InAl2NSb2 (Cm)

This crystal was built from InGa2NSb2 (Cm; itself made from GaSb by substitution) by replacing Ga by Al.

How was it computed?
Our DFT code relaxed the cell in r2SCAN, with our DFT code's soft PAW datasets, plane waves to 500 eV, Gaussian smearing of 0.1 eV. A copy was also relaxed with PBEsol (our DFT code) and the machine-learned potential PET-OMat-S.

Computing times, on virtual CPUs of a shared AMD EPYC server
Method | k-points | One run
r2SCAN (our DFT code) | 9×7×9 | 3.2 min on 1 CPU
PBEsol (our DFT code) | 9×7×9 | 90 s on 1 CPU
revTPSS (VASP) | 9×7×9 | not given
r2SCAN-L (VASP) | 9×7×9 | not given
HSE03 (our DFT code) | 7×6×7 | 1.8 min on 4 CPUs
HSE06 (our DFT code) | 7×6×7 | 2.2 min on 4 CPUs
PET-OMat-S | n/a | under 1 s on 1 CPU
One run is the wall time to compute the 6-atom cell from scratch, at fixed geometry with those k-points, plus any analysis of its bands, orbitals and charges, which differs between methods.

The cell's proportions changed by 50% as it relaxed. The density of states is a broadened average over interpolated bands, and can be 20% or more from the value at the Fermi level itself.

What does the calculation predict?
Property | r2SCAN | PBEsol | PET-OMat-S
Formation energy (eV/atom) | −0.292 | −0.220 | −0.229
Volume per atom (Å³) | 22.93 | 22.15 | 23.67
Bulk modulus (GPa) | n/a | n/a | 36
Density of states at E_F (states/eV per atom) | 0.24 | 0.25 | n/a
Highest phonon at Γ (cm⁻¹) | 810 | n/a | 786

It has no band gap in r2SCAN. It has none in HSE03 or HSE06 either.

What is known of its stability?
At 0 K, r2SCAN finds a vibration that is very soft or unstable.

Where are the atoms?
{"space_group": "Cm (No. 8)", "abc_angstrom": [13.862, 3.159, 6.567], "angles": [90, 106.91, 90], "sites": [["N", "2a", 0.1258, 0, 0.8406], ["Al", "2a", 0.0279, 0, 0.9722], ["Al", "2a", 0.659, 0, 0.7399], ["In", "2a", 0.3063, 0, 0.2017], ["Sb", "2a", 0.5361, 0, 0.3127], ["Sb", "2a", 0.8449, 0, 0.6828]]}